Orthorhombic TiFeSi from first principles

The starting structure is a calculated one from the Alexandria database (agm002188400).

How was it computed?
Our DFT code relaxed the cell in PBEsol, with our DFT code's soft PAW datasets, plane waves to 420 eV, Gaussian smearing of 0.1 eV. That geometry also served for r2SCAN (VASP). A copy was also relaxed with the machine-learned potential MACE-MPA-0.

Computing times, on virtual CPUs of a shared AMD EPYC server
Method | k-points | One run
PBEsol (our DFT code) | 5×8×5 | 36 s on 1 CPU
r2SCAN (VASP) | 5×8×5 | not given
HSE06 (our DFT code) | 5×8×5 | 93 s on 6 CPUs
MACE-MPA-0 | n/a | under 1 s on 1 CPU
PBEsol+DMFT (w2dynamics) | 10×6×6 | not given
One run is the wall time to compute the 12-atom cell from scratch, at fixed geometry with those k-points, plus any analysis of its bands, orbitals and charges, which differs between methods. DMFT's k-points and times are for primitive cells, which can have fewer atoms, and one run covers its bands and all the iterations of its loop.

The properties listed below are for a state with no moment on Fe. The density of states is a broadened average over interpolated bands, and can be 20% or more from the value at the Fermi level itself.

What does the calculation predict?
Property | PBEsol | MACE-MPA-0 | r2SCAN
Formation energy (eV/atom) | −0.812 | −0.734 | n/a
Volume per atom (Å³) | 12.75 | 13.24 | n/a
Bulk modulus (GPa) | 197 | 164 | n/a
Density of states within 0.4 eV of E_F (states/eV per atom) | 0.56 | n/a | 0.41
Shear modulus (GPa) | 99 | 78 | n/a
Debye temperature from elasticity (K) | 591 | 528 | n/a
Highest phonon at Γ (cm⁻¹) | 470 | 428 | n/a

It has no band gap in PBEsol, and the states at the Fermi level are mainly Fe d and Ti d. Dynamical mean-field theory (PBEsol+DMFT in w2dynamics; U = 6.6 eV and J = 0.82 eV on Fe d; U = 3.7 eV and J = 0.57 eV on Ti d) describes the paramagnet at 600 K. Such results depend on U and J. The paramagnet is a Fermi liquid. It has a mass enhancement of 1.3 and no large unscreened d moment.

What is known of its stability?
At 0 K, PBEsol finds no imaginary vibration at the zone centre.

Where are the atoms?
The crystal is orthorhombic (Pnma). Its primitive cell in extended XYZ format, in Å:
12
Lattice="5.9617 0 0 0 3.8636 0 0 0 6.6423" pbc="T T T"
Si 4.3 0.966 0.735
Si 1.661 2.898 5.907
Si 4.642 2.898 4.056
Si 1.32 0.966 2.586
Ti 3.009 0.966 4.679
Ti 2.953 2.898 1.964
Ti 5.934 2.898 1.357
Ti 0.028 0.966 5.285
Fe 5.026 0.966 2.941
Fe 0.936 2.898 3.701
Fe 3.917 2.898 6.262
Fe 2.045 0.966 0.38